Relaxed structures: Ba2In7Al

One point defect at a time was put into Ba2In7Al: In-on-Al antisite; H interstitial. The perfect cell has 40 atoms. Its lattice was held, and the atoms relaxed.

Ba2In7Al (P-4m2), relaxed in PBEsol:
{"group": "P-4m2", "cell": {"a": 4.861, "c": 12.009}, "sites": [["Al", "1d", 0, 0, 0.5], ["Ba", "2g", 0, 0.5, 0.7462], ["In", "1a", 0, 0, 0], ["In", "1b", 0.5, 0.5, 0], ["In", "1c", 0.5, 0.5, 0.5], ["In", "2g", 0, 0.5, 0.1368], ["In", "2g", 0, 0.5, 0.3718]]}

Ba2In7Al (P-4m2), relaxed in r2SCAN+D3(BJ):
{"group": "P-4m2", "cell": {"a": 4.892, "c": 12.045}, "sites": [["Al", "1d", 0, 0, 0.5], ["Ba", "2g", 0, 0.5, 0.7462], ["In", "1a", 0, 0, 0], ["In", "1b", 0.5, 0.5, 0], ["In", "1c", 0.5, 0.5, 0.5], ["In", "2g", 0, 0.5, 0.1366], ["In", "2g", 0, 0.5, 0.3722]]}

A neutral In-on-Al antisite in Ba2In7Al (P-4m2), 40-atom cell, relaxed in r2SCAN:
{"group": "I-4m2", "cell": {"a": 9.85, "c": 24.231}, "sites": [["Al", "2a", 0, 0, 0], ["Al", "4f", 0, 0.5, 0.5014], ["Ba", "8i", 0, 0.2485, 0.1239], ["Ba", "8i", 0, 0.2497, 0.6233], ["In", "2b", 0, 0, 0.5], ["In", "2c", 0, 0.5, 0.25], ["In", "2d", 0, 0.5, 0.75], ["In", "4e", 0, 0, 0.2503], ["In", "8g", 0.2493, 0.2493, 0], ["In", "8h", 0.2498, 0.2502, 0.75], ["In", "8i", 0, 0.2495, 0.9359], ["In", "8i", 0, 0.2502, 0.8179], ["In", "8i", 0, 0.2504, 0.3178], ["In", "8i", 0, 0.2594, 0.4352]]}

A neutral In-on-Al antisite in Ba2In7Al (P-4m2), 40-atom cell, relaxed in PBEsol:
{"group": "I-4m2", "cell": {"a": 9.723, "c": 24.018}, "sites": [["Al", "2a", 0, 0, 0], ["Al", "4f", 0, 0.5, 0.5018], ["Ba", "8i", 0, 0.2485, 0.124], ["Ba", "8i", 0, 0.2497, 0.6233], ["In", "2b", 0, 0, 0.5], ["In", "2c", 0, 0.5, 0.25], ["In", "2d", 0, 0.5, 0.75], ["In", "4e", 0, 0, 0.2502], ["In", "8g", 0.2493, 0.2493, 0], ["In", "8h", 0.2499, 0.2501, 0.75], ["In", "8i", 0, 0.2492, 0.9355], ["In", "8i", 0, 0.2502, 0.8182], ["In", "8i", 0, 0.2502, 0.318], ["In", "8i", 0, 0.2597, 0.435]]}

A neutral In-on-Al antisite in Ba2In7Al (P-4m2), 40-atom cell, relaxed in r2SCAN+D3(BJ):
{"group": "I-4m2", "cell": {"a": 9.785, "c": 24.09}, "sites": [["Al", "2a", 0, 0, 0], ["Al", "4f", 0, 0.5, 0.5014], ["Ba", "8i", 0, 0.2485, 0.124], ["Ba", "8i", 0, 0.2496, 0.6233], ["In", "2b", 0, 0, 0.5], ["In", "2c", 0, 0.5, 0.25], ["In", "2d", 0, 0.5, 0.75], ["In", "4e", 0, 0, 0.2502], ["In", "8g", 0.2493, 0.2493, 0], ["In", "8h", 0.2498, 0.2502, 0.75], ["In", "8i", 0, 0.2495, 0.9358], ["In", "8i", 0, 0.2502, 0.8181], ["In", "8i", 0, 0.2503, 0.3179], ["In", "8i", 0, 0.2594, 0.4351]]}

A neutral H interstitial in Ba2In7Al (P-4m2), 40-atom cell, relaxed in r2SCAN:
41
Lattice="0 -9.8496 0 -9.8496 0 0 -4.9248 4.9248 -12.1156" pbc="T T T"
In -9.866 -4.925 -12.081
In -4.917 -4.925 -12.077
In -12.317 -2.47 -12.086
In -7.384 -2.463 -12.092
In -12.317 2.47 -12.086
In -7.384 2.463 -12.092
In -9.854 0 -12.049
In -7.355 0 -10.461
In -12.293 -4.925 -10.415
In -7.417 -4.925 -10.436
In -12.34 0 -10.444
Ba -4.941 -2.523 -9.062
Ba -4.941 2.523 -9.062
Ba -9.854 -2.402 -8.947
Ba -9.854 2.402 -8.947
In -7.464 -4.925 -7.564
In -12.612 0 -7.602
In -7.164 0 -7.615
In -12.373 -4.925 -7.549
H -9.511 0 -7.419
In -7.315 -2.434 -6.052
In -7.315 2.434 -6.052
Al -9.906 -4.925 -6.047
Al -4.995 -4.925 -6.046
In -12.285 -2.423 -6.036
In -12.285 2.423 -6.036
Al -10.213 0 -5.875
Al -4.948 0 -5.885
In -9.78 -7.378 -4.515
In -4.879 -7.36 -4.458
In -9.78 -2.472 -4.515
In -4.879 -2.489 -4.458
Ba -7.375 -4.925 -3.058
Ba -2.44 -4.925 -3.073
Ba -7.375 0 -3.066
Ba -2.491 0 -2.957
In -9.845 -7.407 -1.642
In -4.93 -7.369 -1.6
In -4.93 -2.481 -1.6
In -9.845 -2.443 -1.642
In -9.841 -4.925 -0.02

A neutral H interstitial in Ba2In7Al (P-4m2), 40-atom cell, relaxed in PBEsol:
41
Lattice="0 -9.7227 0 -9.7227 0 0 -4.8613 4.8613 -12.0092" pbc="T T T"
In -9.732 -4.861 -11.983
In -4.852 -4.861 -11.967
In -12.162 -2.437 -11.98
In -7.294 -2.429 -11.985
In -12.162 2.437 -11.98
In -7.294 2.429 -11.985
In -9.721 0 -11.943
In -7.259 0 -10.352
In -12.128 -4.861 -10.321
In -7.316 -4.861 -10.339
In -12.173 0 -10.343
Ba -4.878 -2.485 -8.974
Ba -4.878 2.484 -8.974
Ba -9.729 -2.372 -8.87
Ba -9.729 2.372 -8.87
In -12.207 -4.861 -7.495
In -7.358 -4.861 -7.509
In -12.432 0 -7.536
In -7.1 0 -7.534
H -9.427 0 -7.436
Al -9.771 -4.861 -6.002
Al -4.919 -4.861 -6
In -12.125 -2.395 -5.982
In -7.234 -2.409 -5.991
In -12.125 2.395 -5.982
In -7.234 2.409 -5.991
Al -10.016 0 -5.812
Al -4.878 0 -5.819
In -9.663 -7.264 -4.459
In -9.663 -2.459 -4.459
In -4.821 -7.256 -4.414
In -4.821 -2.466 -4.414
Ba -7.281 -4.861 -3.025
Ba -2.412 -4.861 -3.042
Ba -7.281 0 -3.042
Ba -2.456 0 -2.944
In -9.724 -7.313 -1.63
In -4.871 -7.273 -1.596
In -9.724 -2.41 -1.63
In -4.871 -2.449 -1.596
In -9.714 -4.861 -0.012

A neutral H interstitial in Ba2In7Al (P-4m2), 40-atom cell, relaxed in r2SCAN+D3(BJ):
41
Lattice="0 -9.7847 0 -9.7847 0 0 -4.8923 4.8923 -12.0451" pbc="T T T"
In -9.796 -4.892 -12.012
In -4.88 -4.892 -12.006
In -12.242 -2.454 -12.015
In -7.341 -2.447 -12.021
In -9.784 0 -11.979
In -7.341 2.447 -12.021
In -12.242 2.454 -12.015
In -12.205 -4.892 -10.352
In -7.361 -4.892 -10.372
In -12.251 0 -10.378
In -7.301 0 -10.395
Ba -4.908 -2.505 -9.007
Ba -4.908 2.505 -9.007
Ba -9.789 -2.39 -8.901
Ba -9.789 2.39 -8.901
In -12.524 0 -7.559
In -7.126 0 -7.569
In -12.291 -4.892 -7.51
In -7.414 -4.892 -7.524
H -9.45 0 -7.395
Al -9.84 -4.892 -6.012
Al -4.961 -4.892 -6.011
In -12.202 -2.41 -6
In -7.268 -2.421 -6.015
In -12.202 2.41 -6
In -7.268 2.421 -6.015
Al -10.131 0 -5.842
Al -4.915 0 -5.848
In -9.716 -7.327 -4.484
In -9.716 -2.458 -4.484
In -4.846 -7.31 -4.428
In -4.846 -2.475 -4.428
Ba -2.427 -4.892 -3.051
Ba -7.329 -4.892 -3.036
Ba -7.328 0 -3.046
Ba -2.475 0 -2.943
In -9.788 -7.358 -1.635
In -4.905 -7.32 -1.594
In -4.905 -2.464 -1.594
In -9.788 -2.426 -1.635
In -9.772 -4.892 -0.018
